Relaxed structures: Zr5TiN6

One point defect at a time was put into Zr5TiN6: N vacancy (site 2 of 3); O interstitial. The perfect cell has 36 atoms. Its lattice was held, and the atoms relaxed.

Zr5TiN6 (P-3m1), relaxed in r2SCAN+rVV10:
{"group": "P-3m1", "cell": {"a": 3.202, "c": 15.642}, "sites": [["N", "2c", 0, 0, 0.244], ["N", "2d", "1/3", "2/3", 0.4146], ["N", "2d", "1/3", "2/3", 0.925], ["Ti", "1a", 0, 0, 0], ["Zr", "1b", 0, 0, 0.5], ["Zr", "2d", "1/3", "2/3", 0.1586], ["Zr", "2d", "1/3", "2/3", 0.67]]}

A neutral N vacancy (site 2 of 3) in Zr5TiN6 (P-3m1), 36-atom cell, relaxed in r2SCAN:
{"group": "P31m", "cell": {"a": 5.557, "c": 15.665}, "sites": [["N", "1a", 0, 0, 0.4148], ["N", "2b", "1/3", "2/3", 0.4142], ["N", "2b", "1/3", "2/3", 0.9256], ["N", "3c", 0, 0.3302, 0.2449], ["N", "3c", 0, 0.3338, 0.7544], ["N", "3c", 0, 0.6685, 0.5854], ["N", "3c", 0, 0.6724, 0.0739], ["Ti", "3c", 0, 0.3596, 0.0028], ["Zr", "1a", 0, 0, 0.1551], ["Zr", "1a", 0, 0, 0.6712], ["Zr", "2b", "1/3", "2/3", 0.1598], ["Zr", "2b", "1/3", "2/3", 0.6709], ["Zr", "3c", 0, 0.334, 0.4992], ["Zr", "3c", 0, 0.6592, 0.8399], ["Zr", "3c", 0, 0.6669, 0.3305]]}

A neutral N vacancy (site 2 of 3) in Zr5TiN6 (P-3m1), 36-atom cell, relaxed in PBEsol:
{"group": "P31m", "cell": {"a": 5.515, "c": 15.559}, "sites": [["N", "1a", 0, 0, 0.4148], ["N", "2b", "1/3", "2/3", 0.4144], ["N", "2b", "1/3", "2/3", 0.9257], ["N", "3c", 0, 0.3304, 0.2449], ["N", "3c", 0, 0.3331, 0.755], ["N", "3c", 0, 0.6685, 0.5852], ["N", "3c", 0, 0.6726, 0.0735], ["Ti", "3c", 0, 0.3605, 0.003], ["Zr", "1a", 0, 0, 0.1555], ["Zr", "1a", 0, 0, 0.6713], ["Zr", "2b", "1/3", "2/3", 0.1601], ["Zr", "2b", "1/3", "2/3", 0.6706], ["Zr", "3c", 0, 0.3339, 0.4993], ["Zr", "3c", 0, 0.6569, 0.8393], ["Zr", "3c", 0, 0.6668, 0.3304]]}

A neutral N vacancy (site 2 of 3) in Zr5TiN6 (P-3m1), 36-atom cell, relaxed in r2SCAN+rVV10:
{"group": "P31m", "cell": {"a": 5.546, "c": 15.642}, "sites": [["N", "1a", 0, 0, 0.4147], ["N", "2b", "1/3", "2/3", 0.4142], ["N", "2b", "1/3", "2/3", 0.9257], ["N", "3c", 0, 0.3303, 0.2449], ["N", "3c", 0, 0.3337, 0.7546], ["N", "3c", 0, 0.6684, 0.5854], ["N", "3c", 0, 0.6725, 0.0737], ["Ti", "3c", 0, 0.3584, 0.0027], ["Zr", "1a", 0, 0, 0.1553], ["Zr", "1a", 0, 0, 0.6711], ["Zr", "2b", "1/3", "2/3", 0.1596], ["Zr", "2b", "1/3", "2/3", 0.6709], ["Zr", "3c", 0, 0.3341, 0.4993], ["Zr", "3c", 0, 0.6597, 0.84], ["Zr", "3c", 0, 0.6667, 0.3304]]}

A neutral O interstitial in Zr5TiN6 (P-3m1), 36-atom cell, relaxed in r2SCAN:
{"group": "P31m", "cell": {"a": 5.557, "c": 15.665}, "sites": [["N", "1a", 0, 0, 0.0757], ["N", "1a", 0, 0, 0.5653], ["N", "2b", "1/3", "2/3", 0.0766], ["N", "2b", "1/3", "2/3", 0.5861], ["N", "3c", 0, 0.3289, 0.9272], ["N", "3c", 0, 0.335, 0.4113], ["N", "3c", 0, 0.6162, 0.763], ["N", "3c", 0, 0.6655, 0.2431], ["O", "1a", 0, 0, 0.7138], ["Ti", "3c", 0, 0.6697, 0.003], ["Zr", "1a", 0, 0, 0.3297], ["Zr", "1a", 0, 0, 0.8451], ["Zr", "2b", "1/3", "2/3", 0.327], ["Zr", "2b", "1/3", "2/3", 0.8454], ["Zr", "3c", 0, 0.3316, 0.1583], ["Zr", "3c", 0, 0.3367, 0.6682], ["Zr", "3c", 0, 0.6624, 0.4972]]}

A neutral O interstitial in Zr5TiN6 (P-3m1), 36-atom cell, relaxed in PBEsol:
{"group": "P31m", "cell": {"a": 5.515, "c": 15.559}, "sites": [["N", "1a", 0, 0, 0.0755], ["N", "1a", 0, 0, 0.5664], ["N", "2b", "1/3", "2/3", 0.0762], ["N", "2b", "1/3", "2/3", 0.5856], ["N", "3c", 0, 0.3294, 0.9278], ["N", "3c", 0, 0.3346, 0.4115], ["N", "3c", 0, 0.6195, 0.7628], ["N", "3c", 0, 0.6655, 0.243], ["O", "1a", 0, 0, 0.7135], ["Ti", "3c", 0, 0.669, 0.0029], ["Zr", "1a", 0, 0, 0.3294], ["Zr", "1a", 0, 0, 0.845], ["Zr", "2b", "1/3", "2/3", 0.3271], ["Zr", "2b", "1/3", "2/3", 0.8457], ["Zr", "3c", 0, 0.3319, 0.1584], ["Zr", "3c", 0, 0.3379, 0.6683], ["Zr", "3c", 0, 0.6629, 0.497]]}

A neutral O interstitial in Zr5TiN6 (P-3m1), 36-atom cell, relaxed in r2SCAN+rVV10:
{"group": "P31m", "cell": {"a": 5.546, "c": 15.642}, "sites": [["N", "1a", 0, 0, 0.0756], ["N", "1a", 0, 0, 0.5656], ["N", "2b", "1/3", "2/3", 0.0764], ["N", "2b", "1/3", "2/3", 0.586], ["N", "3c", 0, 0.329, 0.9273], ["N", "3c", 0, 0.3348, 0.4113], ["N", "3c", 0, 0.6169, 0.763], ["N", "3c", 0, 0.6655, 0.2431], ["O", "1a", 0, 0, 0.7138], ["Ti", "3c", 0, 0.6695, 0.0029], ["Zr", "1a", 0, 0, 0.3296], ["Zr", "1a", 0, 0, 0.845], ["Zr", "2b", "1/3", "2/3", 0.327], ["Zr", "2b", "1/3", "2/3", 0.8455], ["Zr", "3c", 0, 0.3317, 0.1583], ["Zr", "3c", 0, 0.3368, 0.6682], ["Zr", "3c", 0, 0.6624, 0.4972]]}
